Relaxed structures: Sb2O3

Films of Sb2O3 with (001) faces were cut to different thicknesses. Each has the bulk's composition, and bare surfaces. The in-plane lattice was held at the bulk's, and all atoms relaxed.

The (001) surface of Sb2O3 (Pccn), 5.4 Å film, relaxed in PBEsol (VASP):
20
Lattice="4.9036 0 0 0 12.2617 0 0 0 17.6138" pbc="T T F"
O 2.439 6.176 6.42
O 0.013 12.216 6.42
O 3.678 9.196 6.636
O 1.226 3.065 6.763
Sb 4.827 1.68 7.427
Sb 2.529 4.451 7.427
Sb 2.486 7.839 7.511
Sb 4.869 10.553 7.511
O 3.856 7.078 8.73
O 3.499 11.314 8.73
O 1.047 0.947 8.884
O 1.404 5.184 8.884
Sb 2.418 1.708 10.103
Sb 0.034 4.422 10.103
Sb 0.077 7.811 10.186
Sb 2.375 10.582 10.186
O 3.678 9.196 10.851
O 1.226 3.065 10.978
O 2.464 0.046 11.194
O 4.891 6.085 11.194

The (001) surface of Sb2O3 (Pccn), 8.1 Å film, relaxed in PBEsol (VASP):
30
Lattice="4.9036 0 0 0 12.2617 0 0 0 20.3042" pbc="T T F"
O 1.226 3.065 6.16
Sb 1.254 1.063 6.424
Sb 1.198 5.068 6.424
O 2.934 6.157 6.608
O 4.422 12.235 6.608
O 3.678 9.196 7.075
Sb 2.773 7.649 8.006
Sb 4.582 10.744 8.006
O 1.078 1.225 8.383
O 1.374 4.906 8.383
O 4.24 6.729 9.118
O 3.116 11.664 9.118
Sb 2.512 1.682 9.646
Sb 4.844 4.449 9.646
O 3.678 9.196 9.834
O 1.226 3.065 10.47
Sb 0.06 7.813 10.658
Sb 2.392 10.58 10.658
O 1.788 0.598 11.186
O 0.664 5.533 11.186
O 3.53 7.356 11.922
O 3.826 11.036 11.922
Sb 0.322 1.518 12.298
Sb 2.13 4.613 12.298
O 1.226 3.065 13.229
O 0.482 0.027 13.696
O 1.97 6.104 13.696
Sb 3.706 7.194 13.881
Sb 3.65 11.199 13.881
O 3.678 9.196 14.144

The (001) surface of Sb2O3 (Pccn), 10.8 Å film, relaxed in PBEsol (VASP):
40
Lattice="4.9036 0 0 0 12.2617 0 0 0 22.9945" pbc="T T F"
Sb 1.12 1.034 6.35
O 1.226 3.065 6.363
Sb 1.332 5.097 6.35
O 3.052 6.183 6.641
O 4.303 12.21 6.641
O 3.678 9.196 7.186
Sb 2.758 7.641 8.073
Sb 4.597 10.751 8.073
O 1.116 0.979 8.313
O 1.335 5.152 8.313
O 4.159 6.742 9.271
O 3.197 11.65 9.271
Sb 2.574 1.613 9.471
Sb 4.782 4.517 9.471
O 3.678 9.196 10.006
O 1.226 3.065 10.224
Sb 4.631 7.716 11.027
Sb 2.724 10.677 11.027
O 1.9 0.724 11.135
O 0.551 5.407 11.135
O 3.003 6.855 11.86
O 4.352 11.538 11.86
Sb 0.272 1.585 11.967
Sb 2.179 4.546 11.967
O 3.678 9.196 12.77
O 1.226 3.065 12.989
Sb 2.33 7.744 13.524
Sb 0.122 10.648 13.524
O 0.745 0.612 13.724
O 1.707 5.519 13.724
O 3.787 7.11 14.682
O 3.568 11.283 14.682
Sb 2.145 1.511 14.921
Sb 0.307 4.62 14.921
O 1.226 3.065 15.808
O 1.851 0.052 16.353
O 0.601 6.079 16.353
Sb 3.784 7.165 16.644
O 3.678 9.196 16.632
Sb 3.571 11.227 16.644
